Relaxed structures: HgZnS2

Hydrostatic pressure was applied to HgZnS2. The atoms and the lattice relaxed at each pressure.

HgZnS2 (P3m1), relaxed in LDA (VASP):
{"group": "P3m1", "cell": {"a": 3.906, "c": 32.666}, "sites": [["Hg", "1a", 0, 0, 0.2145], ["Hg", "1a", 0, 0, 0.8884], ["Hg", "1b", "1/3", "2/3", 0.506], ["Hg", "1b", "1/3", "2/3", 0.9971], ["Hg", "1c", "2/3", "1/3", 0.1058], ["S", "1a", 0, 0, 0.2907], ["S", "1a", 0, 0, 0.6733], ["S", "1a", 0, 0, 0.964], ["S", "1b", "1/3", "2/3", 0.0725], ["S", "1b", "1/3", "2/3", 0.3821], ["S", "1b", "1/3", "2/3", 0.5821], ["S", "1b", "1/3", "2/3", 0.8557], ["S", "1c", "2/3", "1/3", 0.1813], ["S", "1c", "2/3", "1/3", 0.4732], ["S", "1c", "2/3", "1/3", 0.7649], ["Zn", "1a", 0, 0, 0.603], ["Zn", "1b", "1/3", "2/3", 0.3118], ["Zn", "1b", "1/3", "2/3", 0.7858], ["Zn", "1c", "2/3", "1/3", 0.4032], ["Zn", "1c", "2/3", "1/3", 0.6946]]}

HgZnS2 (P3m1), at 2 GPa, relaxed in LDA (VASP):
{"group": "P3m1", "cell": {"a": 3.866, "c": 32.496}, "sites": [["Hg", "1a", 0, 0, 0.2152], ["Hg", "1a", 0, 0, 0.8883], ["Hg", "1b", "1/3", "2/3", 0.5064], ["Hg", "1b", "1/3", "2/3", 0.9973], ["Hg", "1c", "2/3", "1/3", 0.1062], ["S", "1a", 0, 0, 0.2911], ["S", "1a", 0, 0, 0.6732], ["S", "1a", 0, 0, 0.9636], ["S", "1b", "1/3", "2/3", 0.0724], ["S", "1b", "1/3", "2/3", 0.3822], ["S", "1b", "1/3", "2/3", 0.5822], ["S", "1b", "1/3", "2/3", 0.8551], ["S", "1c", "2/3", "1/3", 0.1814], ["S", "1c", "2/3", "1/3", 0.4731], ["S", "1c", "2/3", "1/3", 0.7645], ["Zn", "1a", 0, 0, 0.603], ["Zn", "1b", "1/3", "2/3", 0.312], ["Zn", "1b", "1/3", "2/3", 0.7854], ["Zn", "1c", "2/3", "1/3", 0.4032], ["Zn", "1c", "2/3", "1/3", 0.6944]]}

HgZnS2 (P3m1), at 4 GPa, relaxed in LDA (VASP):
{"group": "P3m1", "cell": {"a": 3.828, "c": 32.355}, "sites": [["Hg", "1a", 0, 0, 0.2158], ["Hg", "1a", 0, 0, 0.8883], ["Hg", "1b", "1/3", "2/3", 0.5068], ["Hg", "1b", "1/3", "2/3", 0.9975], ["Hg", "1c", "2/3", "1/3", 0.1066], ["S", "1a", 0, 0, 0.2914], ["S", "1a", 0, 0, 0.6731], ["S", "1a", 0, 0, 0.9632], ["S", "1b", "1/3", "2/3", 0.0722], ["S", "1b", "1/3", "2/3", 0.3823], ["S", "1b", "1/3", "2/3", 0.5823], ["S", "1b", "1/3", "2/3", 0.8544], ["S", "1c", "2/3", "1/3", 0.1815], ["S", "1c", "2/3", "1/3", 0.4729], ["S", "1c", "2/3", "1/3", 0.7641], ["Zn", "1a", 0, 0, 0.603], ["Zn", "1b", "1/3", "2/3", 0.3123], ["Zn", "1b", "1/3", "2/3", 0.7849], ["Zn", "1c", "2/3", "1/3", 0.4033], ["Zn", "1c", "2/3", "1/3", 0.6942]]}

HgZnS2 (P3m1), at 6 GPa, relaxed in LDA (VASP):
{"group": "P3m1", "cell": {"a": 3.794, "c": 32.243}, "sites": [["Hg", "1a", 0, 0, 0.2164], ["Hg", "1a", 0, 0, 0.8883], ["Hg", "1b", "1/3", "2/3", 0.5071], ["Hg", "1b", "1/3", "2/3", 0.9977], ["Hg", "1c", "2/3", "1/3", 0.107], ["S", "1a", 0, 0, 0.2917], ["S", "1a", 0, 0, 0.6729], ["S", "1a", 0, 0, 0.9628], ["S", "1b", "1/3", "2/3", 0.072], ["S", "1b", "1/3", "2/3", 0.3823], ["S", "1b", "1/3", "2/3", 0.5823], ["S", "1b", "1/3", "2/3", 0.8539], ["S", "1c", "2/3", "1/3", 0.1815], ["S", "1c", "2/3", "1/3", 0.4727], ["S", "1c", "2/3", "1/3", 0.7638], ["Zn", "1a", 0, 0, 0.6031], ["Zn", "1b", "1/3", "2/3", 0.3125], ["Zn", "1b", "1/3", "2/3", 0.7846], ["Zn", "1c", "2/3", "1/3", 0.4033], ["Zn", "1c", "2/3", "1/3", 0.694]]}

HgZnS2 (P3m1), at 8 GPa, relaxed in LDA (VASP):
{"group": "P3m1", "cell": {"a": 3.762, "c": 32.154}, "sites": [["Hg", "1a", 0, 0, 0.217], ["Hg", "1a", 0, 0, 0.8883], ["Hg", "1b", "1/3", "2/3", 0.5075], ["Hg", "1b", "1/3", "2/3", 0.9979], ["Hg", "1c", "2/3", "1/3", 0.1074], ["S", "1a", 0, 0, 0.2919], ["S", "1a", 0, 0, 0.6727], ["S", "1a", 0, 0, 0.9625], ["S", "1b", "1/3", "2/3", 0.0719], ["S", "1b", "1/3", "2/3", 0.3824], ["S", "1b", "1/3", "2/3", 0.5823], ["S", "1b", "1/3", "2/3", 0.8533], ["S", "1c", "2/3", "1/3", 0.1815], ["S", "1c", "2/3", "1/3", 0.4725], ["S", "1c", "2/3", "1/3", 0.7634], ["Zn", "1a", 0, 0, 0.6031], ["Zn", "1b", "1/3", "2/3", 0.3128], ["Zn", "1b", "1/3", "2/3", 0.7843], ["Zn", "1c", "2/3", "1/3", 0.4034], ["Zn", "1c", "2/3", "1/3", 0.6939]]}
